Relaxed structures: La2S3

Films of La2S3 with (010) faces were cut to different thicknesses. Each has the bulk's composition, and bare surfaces. The in-plane lattice was held at the bulk's, and all atoms relaxed.

La2S3 (Pnma), relaxed in LDA (GPAW):
{"group": "Pnma", "cell": {"a": 7.426, "b": 4.092, "c": 15.509}, "sites": [["La", "4c", 0.1435, 0.25, 0.7951], ["La", "4c", 0.2359, 0.75, 0.5439], ["S", "4c", 0.0075, 0.25, 0.6106], ["S", "4c", 0.1291, 0.75, 0.9328], ["S", "4c", 0.1448, 0.25, 0.2201]]}

The (010) surface of La2S3 (Pnma), 6.1 Å film, relaxed in LDA (GPAW):
30
Lattice="15.5098 0 0 0 7.4258 0 0 0 17.0945" pbc="T T F"
S 5.589 0.197 5.902
S 2.165 3.909 5.902
S 0.63 0.513 6.403
S 7.125 4.226 6.403
La 8.383 1.768 6.473
La 14.882 5.481 6.473
La 4.737 2.817 6.573
La 3.018 6.53 6.573
S 10.816 2.837 6.692
S 12.448 6.55 6.692
S 3.483 1.115 8.547
La 12.16 1.229 8.547
S 6.656 1.766 8.547
La 1.093 2.51 8.547
S 13.908 3.621 8.547
S 4.272 4.828 8.547
La 11.104 4.942 8.547
S 1.099 5.478 8.547
La 6.662 6.222 8.547
S 9.357 7.334 8.547
S 10.816 2.837 10.402
S 12.448 6.55 10.402
La 4.737 2.817 10.522
La 3.018 6.53 10.522
La 8.383 1.768 10.621
La 14.882 5.481 10.621
S 0.63 0.513 10.692
S 7.125 4.226 10.692
S 5.589 0.197 11.192
S 2.165 3.909 11.192

The (010) surface of La2S3 (Pnma), 8.2 Å film, relaxed in LDA (GPAW):
40
Lattice="15.5098 0 0 0 7.4258 0 0 0 19.1417" pbc="T T F"
S 10.971 2.526 6.344
S 12.294 6.239 6.344
S 5.695 0.221 6.363
S 14.99 0.822 6.371
S 2.06 3.934 6.363
S 8.274 4.535 6.371
La 8.356 1.811 6.533
La 14.908 5.524 6.533
La 4.555 2.691 7.098
La 3.2 6.404 7.098
La 12.488 1.032 7.983
La 10.776 4.745 7.983
S 9.359 0.039 8.378
S 13.906 3.752 8.378
La 0.733 2.043 8.468
La 7.022 5.756 8.468
S 6.733 2.73 8.749
S 1.022 6.443 8.749
S 3.412 1.147 8.947
S 4.343 4.86 8.947
S 11.166 2.566 10.195
S 12.098 6.279 10.195
S 14.488 0.983 10.392
S 8.777 4.696 10.392
La 8.488 1.67 10.674
La 14.777 5.383 10.674
S 1.604 3.674 10.764
S 6.151 7.387 10.764
La 4.733 2.681 11.158
La 3.022 6.394 11.158
La 12.31 1.022 12.043
La 10.955 4.735 12.043
La 0.601 1.902 12.609
La 7.154 5.615 12.609
S 3.216 1.187 12.798
S 7.235 2.891 12.771
S 13.45 3.492 12.778
S 4.539 4.899 12.798
S 0.519 6.604 12.771
S 9.815 7.204 12.778
